Relaxed structures: In3AlP2As2

In In3AlP2As2, every As atom was replaced by N or Sb. Each began in the structure of In3AlP2As2, and the atoms and the lattice relaxed within its symmetry.

In3AlP2As2 (Cmm2), relaxed in r2SCAN (our DFT code):
{"group": "Cmm2", "cell": {"a": 8.318, "b": 8.347, "c": 5.896}, "sites": [["Al", "2a", 0, 0, 0.9899], ["As", "4e", 0, 0.2382, 0.2386], ["In", "2b", 0, 0.5, 0.9948], ["In", "4c", 0.25, 0.25, 0.5082], ["P", "4d", 0.2393, 0, 0.7609]]}

In3AlP2As2 (Cmm2), relaxed in LDA (CP2K):
{"group": "Cmm2", "cell": {"a": 8.232, "b": 8.26, "c": 5.838}, "sites": [["Al", "2a", 0, 0, 0.9893], ["As", "4e", 0, 0.2382, 0.2388], ["In", "2b", 0, 0.5, 0.9948], ["In", "4c", 0.25, 0.25, 0.5085], ["P", "4d", 0.2397, 0, 0.7606]]}

In3AlP2N2 (Cmm2), relaxed in r2SCAN (our DFT code):
{"group": "Cmm2", "cell": {"a": 7.424, "b": 7.639, "c": 5.275}, "sites": [["Al", "2a", 0, 0, 0.9397], ["In", "2b", 0, 0.5, 0.9728], ["In", "4c", 0.25, 0.25, 0.5457], ["N", "4d", 0.2294, 0, 0.7657], ["P", "4e", 0, 0.2324, 0.2324]]}

In3AlP2N2 (Cmm2), relaxed in PBEsol (our DFT code):
{"group": "Cmm2", "cell": {"a": 7.386, "b": 7.611, "c": 5.273}, "sites": [["Al", "2a", 0, 0, 0.9375], ["In", "2b", 0, 0.5, 0.9741], ["In", "4c", 0.25, 0.25, 0.5464], ["N", "4d", 0.231, 0, 0.7652], ["P", "4e", 0, 0.2314, 0.2325]]}

In3AlP2N2 (Cmm2), relaxed in LDA (CP2K):
{"group": "Cmm2", "cell": {"a": 7.338, "b": 7.56, "c": 5.245}, "sites": [["Al", "2a", 0, 0, 0.938], ["In", "2b", 0, 0.5, 0.9746], ["In", "4c", 0.25, 0.25, 0.5456], ["N", "4d", 0.2306, 0, 0.7658], ["P", "4e", 0, 0.231, 0.2323]]}

In3AlP2Sb2 (Cmm2), relaxed in PBEsol (our DFT code):
{"group": "Cmm2", "cell": {"a": 8.569, "b": 8.645, "c": 6.111}, "sites": [["Al", "2a", 0, 0, 0.9659], ["In", "2b", 0, 0.5, 0.9837], ["In", "4c", 0.25, 0.25, 0.5264], ["P", "4d", 0.2416, 0, 0.7592], ["Sb", "4e", 0, 0.2373, 0.2395]]}

In3AlP2Sb2 (Cmm2), relaxed in LDA (CP2K):
{"group": "Cmm2", "cell": {"a": 8.511, "b": 8.581, "c": 6.058}, "sites": [["Al", "2a", 0, 0, 0.968], ["In", "2b", 0, 0.5, 0.983], ["In", "4c", 0.25, 0.25, 0.5256], ["P", "4d", 0.2411, 0, 0.7595], ["Sb", "4e", 0, 0.2377, 0.2394]]}

In3AlP2Sb2 (Cmm2), held on the lattice of In3AlP2As2, relaxed in r2SCAN (our DFT code):
{"group": "Cmm2", "cell": {"a": 8.318, "b": 8.347, "c": 5.896}, "sites": [["Al", "2a", 0, 0, 0.9624], ["In", "2b", 0, 0.5, 0.9839], ["In", "4c", 0.25, 0.25, 0.5271], ["P", "4d", 0.242, 0, 0.7606], ["Sb", "4e", 0, 0.2353, 0.2392]]}

In3AlP2Sb2 (Cmm2), held on the lattice of In3AlP2As2, relaxed in PBEsol (our DFT code):
{"group": "Cmm2", "cell": {"a": 8.288, "b": 8.317, "c": 5.875}, "sites": [["Al", "2a", 0, 0, 0.9547], ["In", "2b", 0, 0.5, 0.9914], ["In", "4c", 0.25, 0.25, 0.5272], ["P", "4d", 0.2453, 0, 0.7605], ["Sb", "4e", 0, 0.2316, 0.2392]]}

In3AlP2Sb2 (Cmm2), held on the lattice of In3AlP2As2, relaxed in LDA (CP2K):
{"group": "Cmm2", "cell": {"a": 8.232, "b": 8.26, "c": 5.838}, "sites": [["Al", "2a", 0, 0, 0.9597], ["In", "2b", 0, 0.5, 0.9877], ["In", "4c", 0.25, 0.25, 0.5265], ["P", "4d", 0.2435, 0, 0.7607], ["Sb", "4e", 0, 0.2334, 0.239]]}
